Hg7S5Te2 (R3m)

Hg7S5Te2 was built from Cd7S5Te2 (R3m; itself made from CdS by substitution) by replacing Cd by Hg.

How was it computed?
The geometry is from r2SCAN (500 eV cutoff) under symmetry constraints. Values from PBEsol and the machine-learned potential PET-MAD-S 1.6 follow a separate relaxation.

Computing times, on virtual CPUs of a shared AMD EPYC server
Method | k-points | One run
r2SCAN | 7×7×7 | 3 min on 2 CPUs
PBEsol | 7×7×7 | 1.9 min on 2 CPUs
HSE03 | 4×4×4 | 54 s on 6 CPUs
HSE06 | 4×4×4 | 1.8 min on 6 CPUs
PET-MAD-S 1.6 | n/a | under 1 s on 1 CPU
One run is the wall time to compute the 14-atom cell from scratch, at fixed geometry with those k-points, plus any analysis of its bands, orbitals and charges, which differs between methods. Semilocal runs correct the energies, forces and stresses of HSE06 for a coarse k-mesh, and a single run's time leaves them out.

The formation energy's elemental references include the S8 molecule.

What does the calculation predict?
Property | r2SCAN | PBEsol | PET-MAD-S 1.6
Formation energy (eV/atom) | −0.185 | −0.152 | −0.190
Volume per atom (Å³) | 28.58 | 27.79 | 28.61
Bulk modulus (GPa) | n/a | 52 | 48
Shear modulus (GPa) | n/a | 14 | 14
Debye temperature from elasticity (K) | n/a | 148 | 147
Highest TO phonon at Γ (cm⁻¹) | 273 | 274 | 274

It has no band gap in r2SCAN. It has none in HSE06 either.

What is known of its stability?
At 0 K, r2SCAN finds a vibration that is very soft or unstable, though PBEsol finds no imaginary vibration at the zone centre.

Where are the atoms?
The crystal is trigonal (R3m). Its primitive cell in POSCAR format:
Hg7S5Te2
1.0
4.3162 0 0
-2.1581 -3.7379 0
0 2.4919 -24.7986
S Hg Te
5 7 2
Direct
0.0318 0.0636 0.0954
0.4644 0.9287 0.3931
0.8971 0.7941 0.6912
0.6087 0.2174 0.8261
0.3203 0.6405 0.9608
0.9971 0.9941 0.9912
0.7089 0.4177 0.1266
0.4304 0.8607 0.2911
0.1418 0.2836 0.4255
0.8631 0.7261 0.5892
0.5741 0.1483 0.7224
0.2856 0.5712 0.8569
0.7471 0.4942 0.2413
0.1798 0.3596 0.5394